Computed properties of Na4Sb4Se7S (R3m)

This crystal was built from AgBiSe2 (R-3m) by replacing 12.5% of the Se by S in an ordered pattern, then replacing Bi by Sb, then replacing Ag by Na.

How was it computed?
Structure relaxed by PBEsol in a DFT program. Also run on that structure: the hybrid HSE06.

Computing times, on virtual CPUs of a shared Intel Xeon (Granite Rapids) server
Method | k-points | One run
PBEsol | 4×4×4 | 3.2 min on 1 CPU
r2SCAN+D3(BJ) | 4×4×4 | 1.6 min on 2 CPUs
HSE06 | 2×2×2 | 2.2 min on 4 CPUs
One run is the wall time to compute the 16-atom cell from scratch, at fixed geometry with those k-points, plus any analysis of its bands, orbitals and charges, which differs between methods.

The HSE06 k-mesh misses a band edge, which was reached by a step of 0.27 eV along the PBEsol bands. The formation energy's elemental references include the S8 molecule.

Where are the atoms?
The crystal is trigonal (R3m). Its primitive cell in POSCAR format:
Na4Sb4Se7S
1.0
4.0693 2.3494 -6.9639
0 -4.6989 -6.9639
-4.0693 2.3494 -6.9639
S Se Na Sb
1 7 4 4
Direct
0.7598 0.7598 0.7598
0.2544 0.7531 0.2544
0.2544 0.2544 0.7531
0.7531 0.2544 0.2544
0.7444 0.2444 0.7444
0.2438 0.2438 0.2438
0.2444 0.7444 0.7444
0.7444 0.7444 0.2444
0.9991 0.9991 0.9991
0.5071 0.9921 0.5071
0.5071 0.5071 0.9921
0.9921 0.5071 0.5071
0.998 0.998 0.5019
0.5019 0.998 0.998
0.4982 0.4982 0.4982
0.998 0.5019 0.998

What does the calculation predict?
Property | Method and value
Band gap (eV) | PBEsol gives 0.62, HSE06 gives 1.19
Formation energy (eV/atom) | PBEsol gives −0.635
Volume per atom (Å³) | PBEsol gives 24.97
Harmonic-mean electron mass (m_e) | PBEsol gives 0.168

In PBEsol the gap is indirect; the valence edge is mainly Se p; the conduction edge is mainly Sb p.

What is known of its stability?
At 0 K, the machine-learned potential PET-OMat-S finds it unstable, with imaginary vibration at the zone centre (down to 29i cm⁻¹).